Relaxed structures: Bi2O2Se

Films of Bi2O2Se with (100) faces were cut to different thicknesses. Each has the bulk's composition, and bare surfaces. The in-plane lattice was held at the bulk's, and all atoms relaxed.

The (100) surface of Bi2O2Se (I4/mmm), 3.9 Å film, relaxed in PBEsol (VASP):
10
Lattice="12.1486 0 0 0 3.8742 0 0 0 14.9366" pbc="T T F"
O 3.295 0 6.507
O 8.853 0 6.507
Bi 1.995 1.937 6.48
Bi 10.153 1.937 6.48
Se 0 0 7.444
Se 6.074 1.937 7.493
O 2.779 1.937 8.43
O 9.37 1.937 8.43
Bi 4.079 0 8.457
Bi 8.07 0 8.457

The (100) surface of Bi2O2Se (I4/mmm), 5.8 Å film, relaxed in PBEsol (VASP):
15
Lattice="12.1486 0 0 0 3.8742 0 0 0 16.8732" pbc="T T F"
O 2.897 0 6.365
O 9.251 0 6.365
Bi 1.863 1.937 6.583
Bi 10.286 1.937 6.583
Se 6.074 1.937 6.757
Se 0 0 8.437
Bi 4.445 0 8.437
Bi 7.704 0 8.437
O 2.885 1.937 8.437
O 9.263 1.937 8.437
Se 6.074 1.937 10.116
Bi 1.863 1.937 10.29
Bi 10.286 1.937 10.29
O 2.897 0 10.508
O 9.251 0 10.508

The (100) surface of Bi2O2Se (I4/mmm), 7.7 Å film, relaxed in PBEsol (VASP):
20
Lattice="12.1486 0 0 0 3.8742 0 0 0 18.8098" pbc="T T F"
O 3.095 0 6.38
O 9.054 0 6.38
Bi 1.897 1.937 6.545
Bi 10.252 1.937 6.545
Se 6.074 1.937 6.787
Se 0 0 7.901
Bi 4.327 0 8.186
Bi 7.822 0 8.186
O 2.942 1.937 8.357
O 9.206 1.937 8.357
O 3.132 0 10.453
O 9.017 0 10.453
Bi 1.747 1.937 10.624
Bi 10.401 1.937 10.624
Se 6.074 1.937 10.909
Se 0 0 12.023
Bi 4.177 0 12.265
Bi 7.971 0 12.265
O 2.98 1.937 12.429
O 9.169 1.937 12.429
